Crystal record: TaAgNi2 (I4/mmm)

This crystal was built from TaRhNi2 (I4/mmm) by replacing Rh by Ag.

We optimised the atoms and lattice with plane-wave r2SCAN in our DFT code, keeping the symmetry. For comparison we relaxed it with the hybrid HSE06 (our DFT code) and PBEsol (our DFT code).

Computing times, on virtual CPUs of a shared AMD EPYC server
Method | k-points | One run
r2SCAN (our DFT code) | 13×13×13 | 50 s on 1 CPU
PBEsol (our DFT code) | 13×13×13 | 38 s on 1 CPU
rMS-RPBEl (VASP) | 13×13×13 | not given
r2SCAN (our DFT code, second run) | 13×13×13 | 30 s on 1 CPU
HSE06 (our DFT code) | 11×11×11 | 27 s on 8 CPUs
One run is the wall time to compute the 4-atom cell from scratch, at fixed geometry with those k-points, plus any analysis of its bands, orbitals and charges, which differs between methods.

A machine-learned potential finds that this structure, once disturbed, distorts and gains at least 28 meV per atom. The properties listed below are for a state with no moment on Ni. HSE06 tends to make a metal's bands too wide and its moments too large, so a GGA is often nearer to measurement. The density of states is a broadened average over interpolated bands, and can be 20% or more from the value at the Fermi level itself.

{"space_group": "I4/mmm (No. 139)", "abc_angstrom": [4.024, 4.024, 6.739], "angles": [90, 90, 90], "sites": [["Ni", "4d", 0, 0.5, 0.25], ["Ag", "2b", 0, 0, 0.5], ["Ta", "2a", 0, 0, 0]]}

Property | Method and value
Formation energy (eV/atom) | r2SCAN gives 0.048, HSE06 gives 0.085, PBEsol gives −0.021
Volume per atom (Å³) | r2SCAN gives 13.64, HSE06 gives 13.63, PBEsol gives 13.46
Bulk modulus (GPa) | PBEsol gives 213
Density of states at E_F (states/eV per atom) | r2SCAN gives 0.83, HSE06 gives 0.50, PBEsol gives 0.94
Shear modulus (GPa) | PBEsol gives 50
Debye temperature from elasticity (K) | PBEsol gives 282

It has no band gap in r2SCAN, and the states at the Fermi level are mainly Ni d and Ta d. It has none in HSE06 either. The machine-learned potential MACE-MPA-0 disagrees on the shear modulus, giving 66 GPa. r2SCAN in the program VASP has no result, as it relaxes the crystal to another structure.

At 0 K, PBEsol finds no imaginary vibration at the zone centre, though the machine-learned potential MACE-MPA-0 finds it unstable, with imaginary vibration in a supercell of 32 atoms (down to 54i cm⁻¹). In r2SCAN it is unstable against its elements.